Relaxed structures: MgZnO2

In MgZnO2, one Zn atom in 6 (site 2 of 3) was replaced by Mn or Sn. All runs used one cell of 24 atoms, in which the atoms and the lattice relaxed.

MgZnO2 (Cm), relaxed in PBEsol:
{"group": "Cm", "cell": {"a": 16.875, "b": 3.268, "c": 5.147, "beta": 90.01}, "sites": [["Mg", "2a", 0.1097, 0, 0.0055], ["Mg", "2a", 0.2769, 0.5, 0.0026], ["Mg", "2a", 0.3906, 0.5, 0.5027], ["O", "2a", 0.0555, 0.5, 0.1183], ["O", "2a", 0.1112, 0, 0.6195], ["O", "2a", 0.2216, 0, 0.114], ["O", "2a", 0.2785, 0.5, 0.6163], ["O", "2a", 0.3885, 0.5, 0.1175], ["O", "2a", 0.4446, 0, 0.6178], ["Zn", "2a", 0.0558, 0.5, 0.5025], ["Zn", "2a", 0.2225, 0, 0.4988], ["Zn", "2a", 0.4445, 0, 0.0028]]}

Mn substituting for Zn (site 2 of 3) in MgZnO2 (Cm), 1 in 6, spin-polarized, relaxed in PBEsol:
24
Lattice="0.0006 -3.2756 5.1625 -0.001 -3.2755 -5.1624 8.4592 1.6383 0.0013" pbc="T T T"
O 1.881 -3.276 -4.55
Mg 1.837 -3.281 -2.565
Zn 7.52 -3.272 -2.571
Mn 4.705 -1.639 -2.573
O 0.929 -4.917 -1.968
O 3.723 -3.304 -1.975
O 0.945 -1.634 -1.969
O 6.625 -1.635 -1.934
Zn 0.938 -4.915 0.013
Mg 6.609 -4.912 0.006
Mg 3.764 -3.28 0.01
Zn 0.938 -1.636 0.014
Mg 3.764 0.005 0.011
Mg 6.611 -1.637 0.052
O 4.718 -4.913 0.563
O 1.88 -3.275 0.608
O 7.522 -3.283 0.616
O 4.705 -1.638 0.579
O 7.522 0.009 0.613
Mg 1.844 -3.27 2.593
Zn 7.529 -3.276 2.595
Zn 4.691 -1.638 2.57
O 3.726 -3.247 3.188
O 6.579 -1.638 3.178

Sn substituting for Zn (site 2 of 3) in MgZnO2 (Cm), 1 in 6, relaxed in PBEsol:
24
Lattice="0.0308 -3.2902 5.2663 -0.0505 -3.2661 -5.251 8.5685 1.6645 0.0629" pbc="T T T"
O 1.833 -3.265 -4.613
Sn 4.931 -1.684 -2.658
Mg 1.755 -3.283 -2.621
Zn 7.624 -3.194 -2.508
O 0.926 -4.937 -1.962
O 3.638 -3.309 -1.996
O 0.962 -1.602 -1.976
O 6.996 -1.571 -1.615
Zn 0.902 -4.918 0.021
Mg 6.676 -4.885 -0.022
Mg 3.722 -3.246 0.001
Zn 0.899 -1.627 0.009
Mg 3.747 -0.017 -0.022
Mg 6.717 -1.602 0.321
O 4.704 -4.905 0.37
O 1.85 -3.269 0.639
O 4.725 -1.634 0.632
O 7.607 -3.313 0.761
O 7.617 0.104 0.763
Mg 1.851 -3.276 2.622
Zn 7.686 -3.278 2.736
Zn 4.746 -1.637 2.661
O 3.754 -3.292 3.228
O 6.674 -1.61 3.219
